Relaxed structures: CaZn2O3

Hydrostatic pressure was applied to CaZn2O3. The atoms and the lattice relaxed at each pressure.

CaZn2O3 (Immm), unstable to distortion according to a learned potential, relaxed in optB88-vdW (SIESTA):
{"group": "Immm", "cell": {"a": 3.171, "b": 4.271, "c": 10.465}, "sites": [["Ca", "2a", 0, 0, 0], ["O", "2c", 0, 0, 0.5], ["O", "4j", 0, 0.5, 0.3148], ["Zn", "4i", 0, 0, 0.3126]]}

CaZn2O3 (Immm), at 5 GPa, relaxed in HSE06 (our DFT code):
{"group": "Immm", "cell": {"a": 3.116, "b": 4.195, "c": 10.254}, "sites": [["Ca", "2a", 0, 0, 0], ["O", "2c", 0, 0, 0.5], ["O", "4j", 0, 0.5, 0.314], ["Zn", "4i", 0, 0, 0.3126]]}

CaZn2O3 (Immm), at 5 GPa, relaxed in PBEsol (VASP):
{"group": "Immm", "cell": {"a": 3.095, "b": 4.184, "c": 10.258}, "sites": [["Ca", "2a", 0, 0, 0], ["O", "2c", 0, 0, 0.5], ["O", "4j", 0, 0.5, 0.3155], ["Zn", "4i", 0, 0, 0.3128]]}

CaZn2O3 (Immm), at 5 GPa, relaxed in r2SCAN (our DFT code):
{"group": "Immm", "cell": {"a": 3.103, "b": 4.177, "c": 10.267}, "sites": [["Ca", "2a", 0, 0, 0], ["O", "2c", 0, 0, 0.5], ["O", "4j", 0, 0.5, 0.3143], ["Zn", "4i", 0, 0, 0.3129]]}

CaZn2O3 (Immm), at 5 GPa, relaxed in optB88-vdW (SIESTA):
{"group": "Immm", "cell": {"a": 3.113, "b": 4.214, "c": 10.402}, "sites": [["Ca", "2a", 0, 0, 0], ["O", "2c", 0, 0, 0.5], ["O", "4j", 0, 0.5, 0.3162], ["Zn", "4i", 0, 0, 0.3127]]}

CaZn2O3 (Immm), at 10 GPa, relaxed in HSE06 (our DFT code):
{"group": "Immm", "cell": {"a": 3.069, "b": 4.147, "c": 10.209}, "sites": [["Ca", "2a", 0, 0, 0], ["O", "2c", 0, 0, 0.5], ["O", "4j", 0, 0.5, 0.3151], ["Zn", "4i", 0, 0, 0.3129]]}

CaZn2O3 (Immm), at 10 GPa, relaxed in PBEsol (VASP):
{"group": "Immm", "cell": {"a": 3.046, "b": 4.136, "c": 10.22}, "sites": [["Ca", "2a", 0, 0, 0], ["O", "2c", 0, 0, 0.5], ["O", "4j", 0, 0.5, 0.3166], ["Zn", "4i", 0, 0, 0.3132]]}

CaZn2O3 (Immm), at 10 GPa, relaxed in r2SCAN (our DFT code):
{"group": "Immm", "cell": {"a": 3.056, "b": 4.13, "c": 10.226}, "sites": [["Ca", "2a", 0, 0, 0], ["O", "2c", 0, 0, 0.5], ["O", "4j", 0, 0.5, 0.3153], ["Zn", "4i", 0, 0, 0.3133]]}

CaZn2O3 (Immm), at 10 GPa, relaxed in optB88-vdW (SIESTA):
{"group": "Immm", "cell": {"a": 3.064, "b": 4.174, "c": 10.353}, "sites": [["Ca", "2a", 0, 0, 0], ["O", "2c", 0, 0, 0.5], ["O", "4j", 0, 0.5, 0.3173], ["Zn", "4i", 0, 0, 0.3134]]}

CaZn2O3 (Immm), at 15 GPa, relaxed in HSE06 (our DFT code):
{"group": "Immm", "cell": {"a": 3.026, "b": 4.106, "c": 10.171}, "sites": [["Ca", "2a", 0, 0, 0], ["O", "2c", 0, 0, 0.5], ["O", "4j", 0, 0.5, 0.3161], ["Zn", "4i", 0, 0, 0.3132]]}

CaZn2O3 (Immm), at 15 GPa, relaxed in PBEsol (VASP):
{"group": "Immm", "cell": {"a": 3.002, "b": 4.095, "c": 10.187}, "sites": [["Ca", "2a", 0, 0, 0], ["O", "2c", 0, 0, 0.5], ["O", "4j", 0, 0.5, 0.3175], ["Zn", "4i", 0, 0, 0.3136]]}

CaZn2O3 (Immm), at 15 GPa, relaxed in r2SCAN (our DFT code):
{"group": "Immm", "cell": {"a": 3.013, "b": 4.091, "c": 10.191}, "sites": [["Ca", "2a", 0, 0, 0], ["O", "2c", 0, 0, 0.5], ["O", "4j", 0, 0.5, 0.3162], ["Zn", "4i", 0, 0, 0.3136]]}

CaZn2O3 (Immm), at 15 GPa, relaxed in optB88-vdW (SIESTA):
{"group": "Immm", "cell": {"a": 3.023, "b": 4.123, "c": 10.317}, "sites": [["Ca", "2a", 0, 0, 0], ["O", "2c", 0, 0, 0.5], ["O", "4j", 0, 0.5, 0.3183], ["Zn", "4i", 0, 0, 0.3137]]}

CaZn2O3 (Immm), at 20 GPa, relaxed in HSE06 (our DFT code):
{"group": "Immm", "cell": {"a": 2.987, "b": 4.069, "c": 10.138}, "sites": [["Ca", "2a", 0, 0, 0], ["O", "2c", 0, 0, 0.5], ["O", "4j", 0, 0.5, 0.3169], ["Zn", "4i", 0, 0, 0.3135]]}

CaZn2O3 (Immm), at 20 GPa, relaxed in PBEsol (VASP):
{"group": "Immm", "cell": {"a": 2.962, "b": 4.059, "c": 10.159}, "sites": [["Ca", "2a", 0, 0, 0], ["O", "2c", 0, 0, 0.5], ["O", "4j", 0, 0.5, 0.3183], ["Zn", "4i", 0, 0, 0.314]]}

CaZn2O3 (Immm), at 20 GPa, relaxed in r2SCAN (our DFT code):
{"group": "Immm", "cell": {"a": 2.974, "b": 4.055, "c": 10.16}, "sites": [["Ca", "2a", 0, 0, 0], ["O", "2c", 0, 0, 0.5], ["O", "4j", 0, 0.5, 0.317], ["Zn", "4i", 0, 0, 0.314]]}

CaZn2O3 (Immm), at 20 GPa, relaxed in optB88-vdW (SIESTA):
{"group": "Immm", "cell": {"a": 2.981, "b": 4.09, "c": 10.284}, "sites": [["Ca", "2a", 0, 0, 0], ["O", "2c", 0, 0, 0.5], ["O", "4j", 0, 0.5, 0.3191], ["Zn", "4i", 0, 0, 0.3139]]}
